Relaxed structures: YCl

In a sheet of YCl, one Cl atom in 18 was replaced by Se, Te or I. All runs used one cell of 36 atoms, in which the atoms and the in-plane lattice relaxed.

A sheet of YCl, relaxed in PBEsol (Quantum ESPRESSO):
36
Lattice="10.9818 0 0 -5.4909 9.5106 0 0 0 19.3382" pbc="T T F"
Cl 0 2.113 6.51
Cl 3.661 2.113 6.51
Cl 7.321 2.113 6.51
Cl -1.83 5.284 6.51
Cl 1.83 5.284 6.51
Cl 5.491 5.284 6.51
Cl -3.661 8.454 6.51
Cl 0 8.454 6.51
Cl 3.661 8.454 6.51
Y 1.83 1.057 8.258
Y 5.491 1.057 8.258
Y 9.152 1.057 8.258
Y 0 4.227 8.258
Y 3.661 4.227 8.258
Y 7.321 4.227 8.258
Y -1.83 7.397 8.258
Y 1.83 7.397 8.258
Y 5.491 7.397 8.258
Y 0 0 11.08
Y 3.661 0 11.08
Y 7.321 0 11.08
Y -1.83 3.17 11.08
Y 1.83 3.17 11.08
Y 5.491 3.17 11.08
Y -3.661 6.34 11.08
Y 0 6.34 11.08
Y 3.661 6.34 11.08
Cl 0 2.113 12.828
Cl 3.661 2.113 12.828
Cl 7.321 2.113 12.828
Cl -1.83 5.284 12.828
Cl 1.83 5.284 12.828
Cl 5.491 5.284 12.828
Cl -3.661 8.454 12.828
Cl 0 8.454 12.828
Cl 3.661 8.454 12.828

Se substituting for Cl in a sheet of YCl, 1 in 18, relaxed in PBEsol (Quantum ESPRESSO):
36
Lattice="11.0983 0 0 -5.5492 9.6114 0 0 0 19.3382" pbc="T T F"
Se 0 2.136 6.459
Cl 3.787 2.186 6.543
Cl 7.311 2.186 6.543
Cl -1.937 5.391 6.543
Cl 1.937 5.391 6.543
Cl -3.699 8.442 6.543
Cl 3.699 8.442 6.543
Cl 5.549 5.34 6.583
Cl 0 8.543 6.578
Y 1.896 1.041 8.082
Y 9.202 1.041 8.082
Y 0 4.325 8.082
Y 5.549 1.064 8.308
Y 3.73 4.289 8.337
Y 7.369 4.289 8.337
Y 5.549 7.441 8.337
Y -1.846 7.478 8.308
Y 1.846 7.478 8.308
Y 0 6.432 11.031
Y -1.828 9.599 11.031
Y 1.828 9.599 11.031
Y 1.889 3.227 11.098
Y 5.549 3.213 11.127
Y 9.209 3.227 11.098
Y 3.707 6.403 11.127
Y 7.391 6.403 11.127
Y 5.549 9.566 11.098
Cl 0 2.136 12.781
Cl 3.672 2.095 12.807
Cl 7.427 2.095 12.807
Cl -1.801 5.336 12.807
Cl 1.801 5.336 12.807
Cl 0 8.543 12.766
Cl -3.678 8.588 12.807
Cl 3.678 8.588 12.807
Cl 5.549 5.34 12.867

Te substituting for Cl in a sheet of YCl, 1 in 18, relaxed in PBEsol (Quantum ESPRESSO):
36
Lattice="11.1004 0 0 -5.5502 9.6133 0 0 0 19.3382" pbc="T T F"
Te 0 2.136 6.103
Cl 3.816 2.182 6.562
Cl 7.285 2.182 6.562
Cl 5.55 5.341 6.582
Cl -1.947 5.418 6.562
Cl 1.947 5.418 6.562
Cl -3.682 8.422 6.562
Cl 3.682 8.422 6.562
Cl 0 8.545 6.61
Y 1.898 1.041 8.08
Y 9.203 1.041 8.08
Y 0 4.328 8.08
Y 5.55 1.06 8.339
Y 3.727 4.288 8.333
Y 7.374 4.288 8.333
Y 5.55 7.446 8.333
Y -1.843 7.481 8.339
Y 1.843 7.481 8.339
Y 1.881 3.222 11.066
Y 9.22 3.222 11.066
Y 0 6.43 11.058
Y -1.832 9.603 11.058
Y 1.832 9.603 11.058
Y 5.55 9.578 11.066
Y 5.55 3.209 11.153
Y 3.704 6.406 11.153
Y 7.396 6.406 11.153
Cl 0 2.136 12.752
Cl 3.658 2.111 12.815
Cl 7.442 2.111 12.815
Cl -1.807 5.317 12.815
Cl 1.807 5.317 12.815
Cl 0 8.545 12.794
Cl -3.699 8.594 12.815
Cl 3.699 8.594 12.815
Cl 5.55 5.341 12.89

I substituting for Cl in a sheet of YCl, 1 in 18, relaxed in PBEsol (Quantum ESPRESSO):
36
Lattice="11.0093 0 0 -5.5046 9.5343 0 0 0 19.3382" pbc="T T F"
I 0 2.119 6.004
Cl 3.717 2.128 6.535
Cl 7.292 2.128 6.535
Cl -1.866 5.333 6.535
Cl 1.866 5.333 6.535
Cl 5.505 5.297 6.535
Cl -3.654 8.43 6.535
Cl 3.654 8.43 6.535
Cl 0 8.475 6.551
Y 1.856 1.047 8.235
Y 9.153 1.047 8.235
Y 0 4.262 8.235
Y 5.505 1.055 8.295
Y 3.675 4.241 8.284
Y 7.334 4.241 8.284
Y -1.831 7.418 8.295
Y 1.831 7.418 8.295
Y 5.505 7.409 8.284
Y 0 -0.001 11.073
Y 3.667 0.002 11.086
Y 7.342 0.002 11.086
Y -1.835 3.178 11.073
Y 1.835 3.178 11.073
Y 5.505 3.178 11.116
Y -3.67 6.356 11.116
Y 0 6.353 11.086
Y 3.67 6.356 11.116
Cl 0 2.119 12.817
Cl 3.656 2.119 12.837
Cl 7.354 2.119 12.837
Cl -1.828 5.285 12.837
Cl 1.828 5.285 12.837
Cl -3.677 8.487 12.837
Cl 0 8.475 12.825
Cl 3.677 8.487 12.837
Cl 5.505 5.297 12.86

I substituting for Cl in a sheet of YCl, 1 in 18, relaxed in r2SCAN (VASP):
36
Lattice="11.3098 0 0 -5.6549 9.7946 0 0 0 19.3382" pbc="T T F"
I 0 2.177 5.911
Cl 5.655 5.441 6.513
Cl 3.893 2.126 6.554
Cl 7.417 2.126 6.554
Cl -1.903 5.573 6.554
Cl 1.903 5.573 6.554
Cl -3.665 8.625 6.554
Cl 3.665 8.625 6.554
Cl 0 8.706 6.697
Y 3.698 4.311 8.139
Y 7.612 4.311 8.139
Y 5.655 7.702 8.139
Y 1.875 1.094 8.181
Y 9.435 1.094 8.181
Y 0 4.341 8.181
Y 5.655 1.054 8.442
Y -1.855 7.635 8.442
Y 1.855 7.635 8.442
Y 0 0.039 10.923
Y -1.852 3.246 10.923
Y 1.852 3.246 10.923
Y 5.655 3.178 11.216
Y -3.695 6.573 11.216
Y 0 6.558 11.188
Y 3.695 6.573 11.216
Y -1.86 9.78 11.188
Y 1.86 9.78 11.188
Cl 0 2.177 12.674
Cl 3.68 2.24 12.822
Cl 7.629 2.24 12.822
Cl -1.895 5.332 12.822
Cl 1.895 5.332 12.822
Cl 5.655 5.441 12.839
Cl -3.87 8.752 12.822
Cl 3.87 8.752 12.822
Cl 0 8.706 12.928
